Relaxed structures: LaSe

The outermost plane of La on both faces of a (001) film of LaSe was replaced by Sc, Gd or Lu. The film has 6 atoms in its cell. They relaxed, at the in-plane lattice that an earlier step gave it.

A (001) film of LaSe, about 9 Å thick, relaxed in PBE (VASP):
6
Lattice="4.3163 0 0 0 4.3163 0 0 0 19.1042" pbc="T T F"
Se 0 0 6.336
La 2.158 2.158 6.684
La 0 0 9.552
Se 2.158 2.158 9.552
La 2.158 2.158 12.42
Se 0 0 12.768

A (001) film of LaSe, about 9 Å thick, with Sc for the outermost La, relaxed in PBE (VASP):
6
Lattice="4.3163 0 0 0 4.3163 0 0 0 19.4376" pbc="T T F"
Se 0 0 6.655
Sc 2.158 2.158 7.131
La 0 0 9.719
Se 2.158 2.158 9.719
Sc 2.158 2.158 12.307
Se 0 0 12.783

A (001) film of LaSe, about 9 Å thick, with Lu for the outermost La, relaxed in PBE (VASP):
6
Lattice="4.3163 0 0 0 4.3163 0 0 0 19.4376" pbc="T T F"
Se 0 0 6.583
Lu 2.158 2.158 7.057
La 0 0 9.719
Se 2.158 2.158 9.719
Lu 2.158 2.158 12.381
Se 0 0 12.855
